Relaxed structures: PbTe

Films of PbTe with (110) faces were cut to different thicknesses. Each has the bulk's composition, and bare surfaces. The in-plane lattice was held at the bulk's, and all atoms relaxed.

The (110) surface of PbTe (Fm-3m), 4.6 Å film, relaxed in PBE (VASP):
4
Lattice="6.5684 0 0 0 4.6446 0 0 0 15.3217" pbc="T T F"
Te 6.423 2.322 6.436
Pb 3.138 2.322 6.898
Pb 6.423 0 8.424
Te 3.138 0 8.886

The (110) surface of PbTe (Fm-3m), 7.0 Å film, relaxed in PBE (VASP):
6
Lattice="6.5684 0 0 0 4.6446 0 0 0 17.6434" pbc="T T F"
Te 6.423 2.322 6.548
Pb 3.138 2.322 6.691
Te 3.138 0 8.822
Pb 6.423 0 8.822
Pb 3.138 2.322 10.952
Te 6.423 2.322 11.095

The (110) surface of PbTe (Fm-3m), 9.3 Å film, relaxed in PBE (VASP):
8
Lattice="6.5684 0 0 0 4.6446 0 0 0 19.9651" pbc="T T F"
Te 6.423 2.322 6.348
Pb 3.138 2.322 6.788
Pb 6.423 0 8.383
Te 3.138 0 8.796
Te 6.423 2.322 11.169
Pb 3.138 2.322 11.582
Pb 6.423 0 13.177
Te 3.138 0 13.617

The (110) surface of PbTe (Fm-3m), 11.6 Å film, relaxed in PBE (VASP):
10
Lattice="6.5684 0 0 0 4.6446 0 0 0 22.2868" pbc="T T F"
Te 6.423 2.322 6.51
Pb 3.138 2.322 6.717
Pb 6.423 0 8.669
Te 3.138 0 8.788
Pb 3.138 2.322 11.143
Te 6.423 2.322 11.143
Te 3.138 0 13.499
Pb 6.423 0 13.618
Pb 3.138 2.322 15.57
Te 6.423 2.322 15.777
